Trigonal Li3Fe3MnO8 from first principles

The starting structure is Materials Project mp-757216.

Method
VASP relaxed the atoms and the lattice in PBE+U, with PBE PAW potentials (Li_sv, O, Mn_pv, Fe_pv), a 520 eV cutoff, Gaussian smearing of 0.05 eV, U = 3.9 eV on Mn d, U = 5.3 eV on Fe d and 5×5×5 k-points along the computed cell's own vectors. r2SCAN was run once at that geometry, with no U, from the same starting spins. The spins are collinear and spin–orbit coupling is left out, so no moment has an orbital part. An atom's moment is the part within a sphere round it, so the atoms' moments needn't add up to the cell's. In a test, such moments on V to Ni lay typically 0.2 to 0.4 μB from measured ordered moments. In a test, a search of spin orders like the one below ended with antiparallel spins for three in four known antiferromagnets, and with parallel ones for seven in eight ferromagnets.

Computing times, on virtual CPUs of a shared Intel Xeon server
Method | k-points | Work | Runs | Total CPU time
PBE+U (VASP) | 5×5×5 | 1 cell of 15 atoms, relaxed | 6 | 38 min
r2SCAN (VASP) | 5×5×5 | 1 cell of 15 atoms, fixed geometry | 1 | 15 min
A total includes any relaxation, mostly from another method's geometry, and further runs for band edges, spin states, other properties or references, whose cells and meshes can differ.

The PBE+U formation energy is against the pure elements, each relaxed by the same method but with no U on Mn or Fe. It includes the fitted corrections of Wang et al. (2021) that the Materials Project uses: −0.687 eV for each O, −1.668 eV for each Mn and −2.256 eV for each Fe. In a test on known compounds, such values lay typically 0.05 eV per atom from measured enthalpies, and over 0.18 in one case of ten. It doesn't show whether the crystal is stable against other compounds.

Structure
The crystal is trigonal, R-3m (No. 166, hexagonal axes), with a = 5.934 Å, c = 14.676 Å. These and the sites are of the conventional cell, and the computed one has 15 atoms.

Element | Site | Position | Spin moment in PBE+U (μB) | Spin moment in r2SCAN (μB)
Li | 9d | 0, 1/2, 1/2 | 0.00 | 0.00
O | 6c | 0, 0, 0.2580 | 0.28 | 0.34
O | 18h | 0.1571, 0.3142, 0.0725 | 0.21 | 0.24
Mn | 3a | 0, 0, 0 | −3.08 | −2.88
Fe | 9e | 0, 1/2, 0 | 4.28 | 4.11

Results
Property | Method and value
Net spin moment of the 15-atom cell | PBE+U gives 12.00 μB, r2SCAN gives 12.00 μB
Formation energy | PBE+U gives −1.950 eV/atom
Volume | PBE+U gives 9.94 Å³ per atom

In PBE+U the state given has antiparallel spins that don't cancel, and a gap at the computed k-points. Its spins started with sizes of 5 μB on Mn and 5 μB on Fe. The crystal was first relaxed from a start with parallel spins, and two other patterns of signs were then tried at that geometry. The lower lay 20 meV per atom of Fe or Mn below the first state, so it was relaxed in its turn and is the one given. The first had parallel spins, with a net moment of 18.00 μB for this cell. An order that wasn't tried may lie lower. The relaxation kept the symmetry of the atoms and their starting spins. Any distortions of under 0.02 Å were then averaged out.